Relaxed structures from a DFT study of interstitial Ta in TeO2 (P41212)

They can include metastable forms and reference structures, such as a clean host or a free molecule. Learned potentials proposed many of the starting structures, and made any amorphous part.

A periodic cell (32 O, 1 Ta and 16 Te atoms, charge -1), relaxed in HSE06:
49
Lattice="-9.6885 0 0 0 -9.6885 0 -4.8443 -4.8443 7.7035" pbc="T T T"
Te -4.688 -9.593 0.022
Te -4.457 -4.789 0.064
Te -1.082 -9.211 0.171
Ta -8.022 -8.868 0.27
O -8.147 -6.688 0.412
O -7.76 -1.046 0.472
O -2.891 -6.162 0.556
O -3.405 -1.272 0.687
O -8.711 -3.78 1.324
O -4.239 -8.412 1.392
O -3.838 -3.76 1.517
Te -7.34 -2.355 1.949
Te -2.521 -7.272 2.038
O -8.692 -8.574 2.094
O -5.927 -5.219 2.134
Te -2.509 -2.261 2.06
Te -7.35 -6.925 2.205
O -6.129 -10.293 2.429
O -11.012 -10.176 2.516
O -10.631 -6.014 2.533
O -8.663 -11.358 3.061
O -3.705 -11.404 3.377
O -3.74 -6.374 3.351
Te -4.918 -4.877 3.702
Te -5.093 -9.658 3.819
Te -9.736 -9.743 3.853
O -6.937 -3.367 3.903
O -11.432 -3.466 4.009
Te -9.719 -5.405 4.079
O -6.578 -8.362 4.325
O -11.328 -8.453 4.446
O -8.784 -6.955 4.656
O -5.888 -5.861 4.952
O -10.262 -10.987 5.22
O -5.786 -10.749 5.158
O -10.991 -5.833 5.404
Te -11.987 -12.153 5.479
Te -7.348 -12.099 5.459
Te -7.062 -7.33 5.858
Te -11.947 -7.556 5.952
O -13.236 -3.971 6.1
O -5.907 -12.843 6.33
O -12.984 -9.41 6.345
O -8.474 -4.138 6.286
O -8.111 -9.059 6.446
O -5.527 -8.041 6.928
O -11.074 -13.001 7.038
O -10.636 -8.03 7.216
Te -14.333 -9.616 7.619

A periodic cell (32 O, 1 Ta and 16 Te atoms, charge +5), relaxed in DD-RSH-CAM:
49
Lattice="-9.6885 0 0 0 -9.6885 0 -4.8443 -4.8443 7.7035" pbc="T T T"
O -3.116 -1.094 0.54
O -7.342 -6.619 0.722
O -8.067 -0.915 0.708
Ta -5.292 -6.909 0.905
O -3.56 -6.199 0.915
O -4.593 -8.581 1.324
O -9.455 -8.27 1.308
O -8.909 -3.59 1.254
O -4.294 -3.387 1.257
Te -2.654 -2.285 1.947
Te -7.485 -2.197 1.894
Te -7.905 -7.66 2.181
Te -2.317 -7.134 2.287
O -11.12 -10.434 2.466
O -5.826 -5.917 2.498
O -11.034 -5.517 2.46
O -6.301 -10.404 2.59
O -8.703 -11.571 3.318
O -3.824 -11.508 3.298
O -8.706 -6.515 3.357
O -3.555 -6.641 3.579
Te -9.839 -10.023 3.724
Te -5.019 -9.938 3.822
Te -4.917 -4.968 3.842
Te -9.875 -4.86 3.834
O -11.353 -8.125 4.122
O -6.51 -3.754 4.186
O -11.425 -3.515 4.284
O -6.447 -8.448 4.4
O -5.583 -10.985 5.249
O -10.542 -10.724 5.25
O -5.433 -5.989 5.297
O -10.499 -5.851 5.253
Te -7.043 -12.34 5.604
Te -12.09 -7.203 5.578
Te -12.014 -12.204 5.725
Te -6.996 -7.311 5.703
O -13.159 -8.886 6.143
O -8.323 -8.867 6.24
O -8.36 -4.326 6.22
O -13.143 -4.1 6.366
O -10.584 -12.645 6.915
O -10.838 -7.745 6.943
O -5.974 -12.874 6.987
O -5.916 -7.905 7.136
Te -9.667 -9.106 7.44
Te -4.776 -14.371 7.546
Te -14.371 -9.321 7.485
Te -9.46 -5.019 7.489

A periodic cell (32 O, 1 Ta and 16 Te atoms, charge +4, net moment 1 μB), relaxed in DD-RSH-CAM:
49
Lattice="-9.6885 0 0 0 -9.6885 0 -4.8443 -4.8443 7.7035" pbc="T T T"
O -7.047 -6.196 0.128
O -2.927 -0.85 0.649
Ta -5.539 -6.802 0.941
O -3.602 -6.127 0.882
O -8.033 -0.757 0.854
O -4.186 -3.131 1.143
O -9.258 -8.082 1.247
O -9.027 -3.366 1.172
O -4.494 -8.481 1.281
Te -7.519 -2.176 1.927
Te -2.526 -2.18 1.909
Te -2.409 -7.047 2.053
O -10.991 -5.513 2.386
Te -7.73 -8.07 2.467
O -5.82 -5.744 2.524
O -10.97 -10.434 2.563
O -6.135 -10.448 2.565
O -3.685 -11.498 3.328
O -8.588 -11.527 3.424
O -8.437 -6.752 3.524
O -3.469 -6.692 3.529
Te -4.89 -10.023 3.851
Te -9.856 -9.95 3.948
Te -4.883 -4.956 3.941
Te -9.952 -4.9 3.883
O -11.357 -8.498 4.339
O -6.54 -8.417 4.303
O -6.454 -3.79 4.308
O -11.334 -3.625 4.369
O -10.519 -6.058 5.18
O -5.557 -11.011 5.267
O -5.402 -6.105 5.285
O -10.383 -10.919 5.42
Te -12.11 -7.331 5.558
Te -7.085 -7.244 5.631
Te -7.09 -12.355 5.665
Te -11.973 -12.231 5.845
O -13.324 -8.936 6.114
O -8.549 -8.698 6.062
O -8.419 -4.286 6.179
O -13.28 -4.093 6.333
O -10.72 -12.977 7.063
O -6.087 -12.834 7.126
O -6.118 -8.078 7.054
O -11.038 -7.797 7.09
Te -4.75 -9.325 7.528
Te -9.666 -9.006 7.48
Te -9.424 -4.947 7.591
Te -14.458 -14.287 7.681

A periodic cell (32 O, 1 Ta and 16 Te atoms, charge +3), relaxed in DD-RSH-CAM:
49
Lattice="-9.6885 0 0 0 -9.6885 0 -4.8443 -4.8443 7.7035" pbc="T T T"
O -7.038 -6.139 0.091
O -2.903 -0.818 0.651
O -8.007 -0.836 0.76
O -3.648 -6.122 0.921
Ta -5.654 -6.829 0.998
O -9.127 -7.983 1.075
O -4.154 -3.095 1.115
O -9.04 -3.409 1.218
O -4.468 -8.481 1.257
Te -7.508 -2.203 1.9
Te -2.49 -2.17 1.883
Te -2.468 -7.067 2.054
O -10.981 -5.574 2.4
O -6.048 -10.51 2.528
O -10.921 -10.43 2.546
Te -7.706 -8.224 2.463
O -5.853 -5.673 2.519
O -3.612 -11.509 3.335
O -8.546 -11.511 3.408
O -3.507 -6.698 3.54
O -8.3 -6.843 3.621
Te -4.868 -10.031 3.858
Te -9.939 -4.966 3.893
Te -4.89 -4.943 3.942
Te -9.858 -9.97 3.985
O -6.48 -3.783 4.306
O -11.426 -8.557 4.38
O -6.425 -8.485 4.352
O -11.323 -3.698 4.382
O -10.501 -6.133 5.176
O -5.539 -11.051 5.254
O -5.445 -6.096 5.262
O -10.402 -11.05 5.396
Te -7.11 -12.34 5.648
Te -12.133 -7.361 5.591
Te -7.113 -7.26 5.551
Te -11.975 -12.27 5.824
O -13.354 -8.936 6.148
O -8.542 -8.741 6.058
O -8.483 -4.258 6.154
O -13.356 -4.16 6.229
O -10.828 -13.043 7.124
O -6.144 -12.856 7.119
O -6.132 -8.058 7.069
O -11.037 -7.82 7.1
Te -4.805 -9.317 7.545
Te -9.645 -9.026 7.496
Te -9.422 -4.952 7.602
Te -14.461 -14.262 7.665

A periodic cell (32 O, 1 Ta and 16 Te atoms, charge +2, net moment 1 μB), relaxed in DD-RSH-CAM:
49
Lattice="-9.6885 0 0 0 -9.6885 0 -4.8443 -4.8443 7.7035" pbc="T T T"
O -6.99 -6.104 0.05
O -4.165 -5.839 0.509
O -2.888 -0.844 0.662
O -8.035 -0.761 0.868
Ta -5.682 -6.855 1.01
O -9.181 -8.005 1.118
O -4.214 -3.139 1.088
O -4.359 -8.398 1.206
O -9.023 -3.342 1.273
Te -7.477 -2.18 1.91
Te -2.554 -2.218 1.881
Te -2.241 -6.974 1.95
O -10.733 -5.532 2.427
O -6.022 -10.411 2.527
Te -7.753 -8.285 2.523
O -10.935 -10.513 2.596
O -5.955 -5.724 2.557
O -3.668 -11.517 3.322
O -3.478 -6.545 3.263
O -8.474 -11.512 3.45
O -8.259 -6.871 3.726
Te -4.852 -9.984 3.879
Te -4.881 -4.971 3.864
Te -9.881 -10.021 4.029
Te -9.83 -4.911 3.984
O -6.492 -3.774 4.298
O -6.41 -8.503 4.399
O -11.346 -3.773 4.406
O -11.385 -8.626 4.57
O -10.419 -6.143 5.187
O -5.363 -6.114 5.211
O -5.524 -11.033 5.255
O -10.37 -11.211 5.374
Te -7.092 -12.321 5.628
Te -12.116 -7.271 5.604
Te -7.129 -7.243 5.56
Te -11.976 -12.314 5.833
O -8.514 -8.645 6.062
O -13.363 -8.811 6.218
O -8.501 -4.242 6.162
O -13.329 -4.191 6.267
O -6.109 -12.895 7.069
O -6.138 -8.033 7.139
O -10.896 -13.094 7.177
O -11.174 -7.433 7.201
Te -9.773 -8.958 7.394
Te -4.796 -9.257 7.596
Te -9.405 -4.929 7.635
Te -14.467 -14.28 7.671

A periodic cell (32 O, 1 Ta and 16 Te atoms, charge +5), relaxed in DD-RSH-CAM:
49
Lattice="-9.6885 0 0 0 -9.6885 0 -4.8443 -4.8443 7.7035" pbc="T T T"
O -3.358 -6.247 0.304
O -7.992 -1.331 0.427
O -2.937 -1.219 0.421
O -8.27 -6.178 0.453
Ta -4.697 -6.95 1.21
O -4.068 -3.509 1.191
O -4.206 -8.773 1.363
O -9.125 -8.702 1.392
O -9.055 -3.648 1.387
Te -7.965 -7.278 1.89
Te -7.491 -2.368 1.876
Te -2.578 -2.334 1.933
O -5.796 -5.654 2.295
O -6.358 -10.463 2.491
O -11.138 -10.42 2.617
Te -1.822 -7.153 2.627
O -3.677 -6.848 2.921
O -11.348 -5.325 3.04
O -9.24 -6.721 3.1
O -3.878 -11.56 3.157
O -8.697 -11.626 3.296
Te -5.072 -9.983 3.733
Te -9.741 -10.077 3.769
Te -4.944 -4.841 3.782
Te -9.908 -4.722 4.165
O -6.478 -8.509 4.284
O -11.433 -8.024 4.321
O -6.502 -3.791 4.271
O -11.193 -3.384 4.653
O -5.293 -6.057 5.113
O -5.559 -11.049 5.194
O -10.382 -10.712 5.386
O -10.415 -5.865 5.509
Te -6.962 -7.34 5.611
Te -6.99 -12.316 5.714
Te -12.132 -7.149 5.903
Te -11.931 -12.024 6.013
O -8.343 -8.756 6.134
O -8.482 -4.214 6.275
O -13.016 -13.726 6.44
O -13.08 -8.849 6.358
O -5.881 -12.923 7.045
O -5.867 -7.808 7.04
O -10.814 -7.698 7.114
Te -9.602 -9.168 7.392
O -10.803 -12.394 7.485
Te -14.363 -4.759 7.483
Te -14.429 -9.376 7.567
Te -9.363 -5.123 7.611

A periodic cell (32 O, 1 Ta and 16 Te atoms, charge +1), relaxed in DD-RSH-CAM:
49
Lattice="-9.6885 0 0 0 -9.6885 0 -4.8443 -4.8443 7.7035" pbc="T T T"
Te -4.619 -9.602 0.074
Ta -8.084 -9.346 0.086
Te -9.428 -4.724 0.062
Te -1.139 -9.226 0.263
O -7.784 -1.424 0.431
O -2.958 -6.144 0.517
O -8.079 -6.122 0.651
O -3.411 -1.313 0.692
O -4.221 -8.428 1.447
O -4.006 -3.761 1.471
O -8.897 -3.657 1.494
O -8.125 -8.578 1.732
Te -2.603 -2.387 2.009
Te -2.625 -7.115 2.053
Te -7.16 -6.845 2.108
Te -7.333 -2.491 2.115
O -6.254 -5.067 2.429
O -6.077 -10.45 2.461
O -11.021 -10.404 2.478
O -10.887 -5.654 2.493
O -8.585 -11.344 3.161
O -3.932 -6.309 3.224
O -3.654 -11.578 3.43
O -8.41 -6.512 3.447
Te -9.862 -9.886 3.841
Te -5.086 -9.751 3.829
Te -5.01 -4.819 3.825
Te -9.81 -5.075 3.89
O -6.901 -3.332 4.108
O -11.393 -3.641 4.221
O -6.459 -8.38 4.303
O -11.391 -8.645 4.434
O -5.745 -5.905 5.123
O -10.32 -11.045 5.212
O -5.752 -10.753 5.218
O -10.399 -6.143 5.272
Te -12.09 -12.247 5.537
Te -7.295 -12.012 5.621
Te -6.954 -7.362 5.812
Te -11.853 -7.587 5.867
O -13.294 -4.094 5.957
O -8.476 -13.706 6.404
O -13.051 -9.13 6.442
O -8.19 -9.062 6.378
O -5.888 -12.738 6.538
O -5.714 -7.924 7.045
O -11.327 -13.057 7.168
O -10.62 -8.078 7.156
Te -9.363 -9.604 7.681

A periodic cell (32 O, 1 Ta and 16 Te atoms, net moment 1 μB), relaxed in DD-RSH-CAM:
49
Lattice="-9.6885 0 0 0 -9.6885 0 -4.8443 -4.8443 7.7035" pbc="T T T"
O -7.113 -5.954 0.148
Te -4.698 -0.054 0.065
O -7.973 -1.088 0.641
O -3.489 -6.245 0.721
Ta -5.452 -6.636 0.76
O -3.589 -1.171 1.141
O -8.984 -3.516 1.172
O -9.179 -8.464 1.399
O -4.703 -8.394 1.404
Te -8.04 -6.87 1.856
Te -7.486 -2.329 1.913
Te -2.388 -7.134 2.037
O -10.91 -5.75 2.187
Te -2.692 -2.404 2.247
O -4.25 -3.641 2.349
O -10.969 -10.527 2.425
O -5.748 -5.657 2.434
O -6.107 -10.594 2.497
O -8.57 -11.53 3.348
O -3.48 -6.561 3.443
Te -9.817 -9.898 3.738
O -3.396 -11.391 3.822
Te -4.757 -4.872 3.817
Te -5.161 -9.798 3.857
O -8.262 -6.483 3.897
Te -9.675 -4.854 4.068
O -6.588 -8.508 4.161
O -11.325 -8.328 4.221
O -6.474 -3.715 4.3
O -11.375 -3.63 4.293
O -10.547 -10.887 5.124
O -5.66 -6.177 5.159
O -5.76 -10.854 5.269
O -10.453 -5.964 5.338
Te -7.134 -7.285 5.474
Te -11.951 -12.131 5.637
Te -12.004 -7.311 5.601
O -8.684 -9.183 5.668
Te -7.048 -12.4 5.75
O -13.313 -8.884 6.039
O -13.073 -4.218 6.438
O -8.1 -4.396 6.737
O -10.543 -12.706 6.903
O -5.787 -12.789 7.027
O -6.088 -8.206 6.995
O -10.95 -7.921 7.048
Te -9.33 -8.966 7.402
Te -4.735 -9.387 7.452
Te -14.332 -14.44 7.636

A periodic cell (32 O, 1 Ta and 16 Te atoms, charge -1), relaxed in DD-RSH-CAM:
49
Lattice="-9.6885 0 0 0 -9.6885 0 -4.8443 -4.8443 7.7035" pbc="T T T"
Te -4.677 -9.562 0.037
Te -4.459 -4.742 0.099
Te -1.064 -9.206 0.177
Ta -8 -8.839 0.26
O -8.052 -6.71 0.414
O -7.734 -1.011 0.488
O -2.857 -6.062 0.64
O -3.406 -1.187 0.722
O -4.244 -8.321 1.324
O -8.717 -3.68 1.284
O -3.894 -3.677 1.516
Te -7.357 -2.294 1.939
O -8.644 -8.527 2.051
Te -2.552 -7.22 2.06
O -5.916 -5.191 2.115
Te -2.557 -2.219 2.073
Te -7.333 -6.939 2.215
O -6.149 -10.286 2.463
O -11.039 -10.196 2.559
O -10.613 -6.102 2.6
O -8.667 -11.31 3.032
O -3.707 -6.285 3.325
O -3.746 -11.369 3.364
Te -4.971 -4.877 3.691
Te -9.774 -9.779 3.87
Te -5.152 -9.693 3.869
O -7.03 -3.381 3.891
O -11.48 -3.434 3.989
Te -9.695 -5.467 4.098
O -6.656 -8.476 4.378
O -11.314 -8.477 4.485
O -8.749 -6.981 4.694
O -5.937 -5.972 4.814
O -10.239 -11.004 5.203
O -5.783 -10.844 5.16
O -10.959 -5.883 5.405
Te -12.002 -12.169 5.473
Te -7.347 -12.166 5.46
Te -7.074 -7.379 5.849
Te -11.906 -7.579 5.973
O -13.24 -3.919 6.092
O -5.929 -13.012 6.237
O -8.487 -4.162 6.291
O -12.896 -9.399 6.412
O -8.107 -9.02 6.501
O -5.478 -8.122 6.813
O -11.08 -13.029 6.976
O -10.591 -8.035 7.211
Te -14.278 -9.576 7.62

A periodic cell (32 O and 16 Te atoms), relaxed in DD-RSH-CAM:
48
Lattice="-9.6885 0 0 0 -9.6885 0 -4.8443 -4.8443 7.7035" pbc="T T T"
Te -9.511 -9.528 0.024
Te -4.67 -9.525 0.027
Te -9.515 -4.679 0.024
Te -4.668 -4.683 0.034
O -7.982 -6.017 0.558
O -3.148 -6.008 0.574
O -7.981 -1.17 0.554
O -3.157 -1.186 0.56
O -8.985 -8.439 1.424
O -4.141 -8.436 1.421
O -8.981 -3.595 1.42
O -4.153 -3.597 1.446
Te -7.467 -7.104 1.965
Te -2.621 -7.105 1.967
Te -7.469 -2.261 1.956
Te -2.637 -2.27 1.964
O -11.035 -10.387 2.503
O -6.187 -10.388 2.513
O -11.021 -5.549 2.51
O -6.171 -5.546 2.502
O -8.615 -11.44 3.31
O -3.766 -11.442 3.331
O -8.598 -6.59 3.325
O -3.752 -6.596 3.334
Te -9.893 -9.884 3.864
Te -5.05 -9.886 3.881
Te -9.887 -5.039 3.876
Te -5.041 -5.037 3.874
O -11.431 -8.562 4.421
O -6.587 -8.581 4.441
O -11.431 -3.73 4.429
O -6.584 -3.731 4.426
O -10.392 -10.985 5.261
O -5.546 -10.999 5.27
O -10.388 -6.15 5.266
O -5.544 -6.144 5.264
Te -11.932 -12.303 5.814
Te -7.093 -12.315 5.816
Te -11.932 -7.463 5.818
Te -7.092 -7.466 5.828
O -13.227 -9.006 6.359
O -8.369 -8.992 6.388
O -8.384 -4.163 6.36
O -13.233 -4.148 6.36
O -10.805 -12.825 7.185
O -5.972 -12.83 7.195
O -10.806 -7.985 7.189
O -5.957 -7.977 7.193

A periodic cell (32 O, 1 Ta and 16 Te atoms, charge +1), relaxed in HSE06:
49
Lattice="-9.6885 0 0 0 -9.6885 0 -4.8443 -4.8443 7.7035" pbc="T T T"
O -8.012 -1.178 0.602
Ta -5.377 -6.543 0.776
O -3.352 -6.135 0.826
O -3.333 -1.071 0.956
O -4.48 -8.339 1.328
O -9.044 -3.625 1.267
O -9.261 -8.634 1.544
Te -8.157 -6.967 1.649
Te -7.419 -2.353 1.921
Te -2.386 -7.181 2.122
Te -2.65 -2.32 2.223
O -4.389 -3.52 2.335
O -6.024 -10.587 2.405
O -10.929 -5.607 2.439
O -10.868 -10.608 2.46
O -5.759 -5.682 2.458
O -8.452 -11.542 3.412
O -3.481 -6.707 3.526
O -8.537 -6.543 3.524
O -3.417 -11.251 3.76
Te -9.727 -9.919 3.821
Te -5.084 -9.801 3.826
Te -4.805 -4.751 3.819
Te -9.868 -4.954 3.899
O -6.577 -8.471 4.107
O -11.334 -8.442 4.286
O -11.474 -3.663 4.302
O -6.471 -3.683 4.281
O -10.411 -10.992 5.193
O -5.642 -6.109 5.215
O -5.718 -10.846 5.267
O -10.464 -6.005 5.304
Te -7.095 -7.291 5.468
Te -12.042 -7.373 5.642
Te -11.93 -12.115 5.713
O -8.581 -9.198 5.741
Te -7.087 -12.357 5.765
O -13.393 -8.939 6.079
O -8.256 -4.417 6.391
O -13.157 -4.146 6.532
O -10.57 -12.781 6.976
O -6.138 -8.019 7.05
O -5.925 -12.807 7.137
O -10.945 -7.937 7.111
Te -4.865 -9.382 7.487
Te -9.258 -8.887 7.486
O -11.746 -10.702 7.657
Te -9.53 -4.884 7.698
Te -14.41 -4.838 7.679

A periodic cell (32 O, 1 Ta and 16 Te atoms, charge +1), relaxed in DD-RSH-CAM:
49
Lattice="-9.6885 0 0 0 -9.6885 0 -4.8443 -4.8443 7.7035" pbc="T T T"
Te -4.664 -0.014 -0.001
O -8.01 -1.135 0.651
Ta -5.371 -6.536 0.775
O -3.354 -6.132 0.855
O -3.385 -1.066 1.001
O -9.044 -3.568 1.213
O -4.488 -8.333 1.313
O -9.271 -8.61 1.522
Te -8.17 -6.971 1.669
Te -7.444 -2.333 1.931
Te -2.4 -7.164 2.13
Te -2.697 -2.307 2.236
O -6.048 -10.615 2.447
O -4.38 -3.525 2.362
O -10.904 -10.605 2.474
O -5.755 -5.671 2.45
O -10.944 -5.622 2.472
O -8.49 -11.533 3.387
O -3.487 -6.713 3.518
O -8.557 -6.547 3.511
O -3.444 -11.258 3.759
Te -9.763 -9.943 3.808
Te -5.099 -9.828 3.827
Te -4.831 -4.76 3.81
Te -9.89 -4.969 3.908
O -6.57 -8.505 4.123
O -11.329 -8.436 4.29
O -11.446 -3.684 4.348
O -6.456 -3.68 4.289
O -5.69 -6.115 5.149
O -10.444 -10.996 5.16
O -5.721 -10.861 5.255
O -10.464 -6.018 5.292
Te -7.089 -7.313 5.441
Te -12.025 -7.388 5.634
Te -11.902 -12.139 5.734
Te -7.043 -12.365 5.763
O -8.59 -9.221 5.752
O -13.373 -8.923 6.085
O -8.215 -4.392 6.457
O -13.089 -13.817 6.588
O -10.533 -12.758 6.961
O -6.119 -8.031 6.98
O -5.863 -12.822 7.087
O -10.933 -7.955 7.07
Te -4.845 -9.346 7.469
Te -9.265 -8.889 7.46
Te -14.368 -14.505 7.68
O -11.725 -10.715 7.665
